Crystal record: Ta2Fe3Al (P4/mmm)

This crystal was modelled from V2Fe3Al (P4/mmm) by replacing V by Ti, then replacing Ti by Ta.

GPAW relaxed the cell in PBEsol, with GPAW's PBE PAW data sets, plane waves to 550 eV, Gaussian smearing of 0.1 eV. That geometry also served for OFR2 (VASP). A copy was also relaxed with the machine-learned potential PET-OMat-S and r2SCAN (VASP).

Computing times, on virtual CPUs of a shared Intel Xeon server
Method | k-points | One run
PBEsol (GPAW) | 14×14×5 | 2.8 min on 8 CPUs
OFR2 (VASP) | 14×14×5 | not given
r2SCAN (VASP) | 14×14×5 | not given
PET-OMat-S | n/a | under 1 s on 1 CPU
PBEsol+DMFT (w2dynamics) | 18×18×6 | not given
One run is the wall time to compute the 6-atom cell from scratch, at fixed geometry with those k-points, plus any analysis of its bands, orbitals and charges, which differs between methods. DMFT's k-points and times are for primitive cells, which can have fewer atoms, and one run covers its bands and all the iterations of its loop.

OFR2 is an orbital-free form of r2SCAN, made for metals, which takes the density's Laplacian in place of the kinetic energy density. The density of states is a broadened average over interpolated bands, and can be 20% or more from the value at the Fermi level itself. Bulk Ta2Fe3Al was computed with parallel spins. At its relaxed geometry under PBEsol, one antiparallel start ends about 40 meV per magnetic atom higher, and no other order was tried.

The crystal is tetragonal, P4/mmm (No. 123), with a = 2.989 Å, c = 8.853 Å. Its sites are Al 1b (0, 0, 1/2); Ta 2g (0, 0, 0.175); Fe 1c (1/2, 1/2, 0), 2h (1/2, 1/2, 0.338).

At 0 K, PET-OMat-S finds no imaginary vibration in a supercell of 24 atoms.

Property | PBEsol | PET-OMat-S | OFR2 | r2SCAN
Formation energy (eV/atom) | −0.308 | −0.287 | n/a | −0.115
Spin moment per atom (μB) | 0.16 | n/a | 0.17 | 0.18
Volume per atom (Å³) | 13.18 | 13.53 | n/a | 13.36
Bulk modulus (GPa) | n/a | 199 | n/a | n/a
Density of states at E_F (states/eV per atom) | 0.69 | n/a | 0.61 | 0.48

It has no band gap in PBEsol, and the states at the Fermi level are mainly Fe d and Ta d. The force field EAM has no result, as it relaxes the crystal to another structure. Dynamical mean-field theory (PBEsol+DMFT in w2dynamics; U = 6.6 eV and J = 0.82 eV on Fe d) describes the paramagnet at 600 K. Such results depend on U and J. The paramagnet is a Fermi liquid. It has a mass enhancement of 1.8 and unscreened d moments of up to 0.8 μB.